Relaxed structures: Mg7ZnO8

One point defect at a time was put into Mg7ZnO8: O vacancy (site 1 of 4); Mg vacancy (site 2 of 5). The perfect cell has 32 atoms. Its lattice was held, and the atoms relaxed.

A neutral O vacancy (site 1 of 4) in Mg7ZnO8 (P2/m), 32-atom cell, relaxed in PBE (VASP):
31
Lattice="-5.2144 3.0127 0.0005 -5.2144 -3.0127 0.0005 3.4754 0 9.8332" pbc="T T T"
Mg -7.827 -1.499 0.012
Mg -10.423 0 0.011
Mg -7.827 1.499 0.012
O -6.082 -1.503 1.23
O -8.693 0 1.233
O -3.483 0 1.238
O -6.082 1.503 1.23
Mg -6.954 0 2.445
Mg -1.74 0 2.437
Mg -4.345 -1.506 2.469
Mg -4.345 1.506 2.469
O -2.585 -1.506 3.65
O -2.585 1.506 3.65
O -5.24 0 3.67
O -0.024 0 3.67
Mg -6.083 -1.506 4.912
Zn -3.479 0 4.909
Zn 1.739 0 4.92
Mg -6.083 1.506 4.912
O -4.368 -1.503 6.177
O -6.924 0 6.154
O -1.712 0 6.16
O -4.368 1.503 6.177
Mg -2.604 -1.498 7.359
Mg -5.214 0 7.398
Mg -0.003 0 7.387
Mg -2.604 1.498 7.359
O -0.872 -1.507 8.612
O -3.476 0 8.606
O -0.872 1.507 8.612
Mg -1.74 0 9.831

A neutral Mg vacancy (site 2 of 5) in Mg7ZnO8 (P2/m), 32-atom cell, spin-polarized, relaxed in PBE (VASP):
31
Lattice="-5.2144 3.0127 0.0005 -5.2144 -3.0127 0.0005 3.4754 0 9.8332" pbc="T T T"
Mg -2.608 -1.506 0.085
O -6.081 -1.506 1.213
O -8.691 -0.004 1.248
O -3.477 0.004 1.247
O -6.076 1.506 1.245
Mg -6.95 -0.001 2.434
Mg -1.736 0.001 2.434
Mg -4.34 -1.506 2.462
Mg -4.339 1.506 2.463
O -2.598 1.506 3.637
O -2.584 -1.506 3.675
O -5.219 0.005 3.659
O -0.004 -0.005 3.659
Mg -6.098 -1.506 4.827
Zn -3.457 -2.981 4.987
Mg -0.888 -1.506 4.961
Zn -3.457 -0.032 4.987
O -4.483 -1.506 6.089
O -6.895 -0.083 6.077
O -1.681 0.083 6.077
O -4.368 1.506 6.177
Mg -5.223 0.008 7.408
Mg -0.008 -0.008 7.408
Mg -2.606 1.506 7.372
O -0.87 1.506 8.603
O -0.78 -1.506 8.673
O 1.692 -0.08 8.663
O -3.522 0.08 8.664
Mg -1.749 -2.995 9.792
Mg -4.324 -1.506 9.789
Mg -1.749 -0.017 9.792
